Relaxed structures: In2Te3

In In2Te3, every In atom was replaced by Al or Ga. Each began in the structure of In2Te3, and the atoms and the lattice relaxed within its symmetry.

In2Te3 (I41md), relaxed in r2SCAN (our DFT code):
{"group": "I4_1md", "cell": {"a": 8.166, "c": 12.708}, "sites": [["In", "8b", 0, 0.2334, 0.7497], ["Te", "4a", 0, 0, 0.3675], ["Te", "8b", 0, 0.2419, 0.9708]]}

In2Te3 (I41md), relaxed in WC (GPAW):
{"group": "I4_1md", "cell": {"a": 8.034, "c": 12.566}, "sites": [["In", "8b", 0, 0.2336, 0.7498], ["Te", "4a", 0, 0, 0.3646], ["Te", "8b", 0, 0.2371, 0.9721]]}

In2Te3 (I41md), relaxed in LDA (CP2K):
{"group": "I4_1md", "cell": {"a": 7.978, "c": 12.323}, "sites": [["In", "8b", 0, 0.2341, 0.7493], ["Te", "4a", 0, 0, 0.3601], ["Te", "8b", 0, 0.2365, 0.9748]]}

Al2Te3 (I41md), relaxed in r2SCAN (our DFT code):
{"group": "I4_1md", "cell": {"a": 7.757, "c": 11.94}, "sites": [["Al", "8b", 0, 0.2292, 0.7485], ["Te", "4a", 0, 0, 0.3724], ["Te", "8b", 0, 0.2459, 0.9694]]}

Al2Te3 (I41md), relaxed in LDA (CP2K):
{"group": "I4_1md", "cell": {"a": 7.612, "c": 11.588}, "sites": [["Al", "8b", 0, 0.2301, 0.7482], ["Te", "4a", 0, 0, 0.3651], ["Te", "8b", 0, 0.242, 0.9734]]}

Ga2Te3 (I41md), relaxed in LDA (CP2K):
{"group": "I4_1md", "cell": {"a": 7.606, "c": 11.587}, "sites": [["Ga", "8b", 0, 0.232, 0.7488], ["Te", "4a", 0, 0, 0.3638], ["Te", "8b", 0, 0.2425, 0.9735]]}

Ga2Te3 (I41md), held on the lattice of In2Te3, relaxed in r2SCAN (our DFT code):
{"group": "I4_1md", "cell": {"a": 8.166, "c": 12.709}, "sites": [["Ga", "8b", 0, 0.2304, 0.7493], ["Te", "4a", 0, 0, 0.3868], ["Te", "8b", 0, 0.2592, 0.9615]]}

Ga2Te3 (I41md), held on the lattice of In2Te3, relaxed in PBEsol (our DFT code):
{"group": "I4_1md", "cell": {"a": 8.045, "c": 12.566}, "sites": [["Ga", "8b", 0, 0.2303, 0.7494], ["Te", "4a", 0, 0, 0.3842], ["Te", "8b", 0, 0.2555, 0.9627]]}

Ga2Te3 (I41md), held on the lattice of In2Te3, relaxed in WC (GPAW):
{"group": "I4_1md", "cell": {"a": 8.032, "c": 12.563}, "sites": [["Ga", "8b", 0, 0.2303, 0.7494], ["Te", "4a", 0, 0, 0.3838], ["Te", "8b", 0, 0.2547, 0.9629]]}

Ga2Te3 (I41md), held on the lattice of In2Te3, relaxed in LDA (CP2K):
{"group": "I4_1md", "cell": {"a": 7.978, "c": 12.321}, "sites": [["Ga", "8b", 0, 0.2307, 0.7491], ["Te", "4a", 0, 0, 0.3804], ["Te", "8b", 0, 0.2544, 0.9649]]}
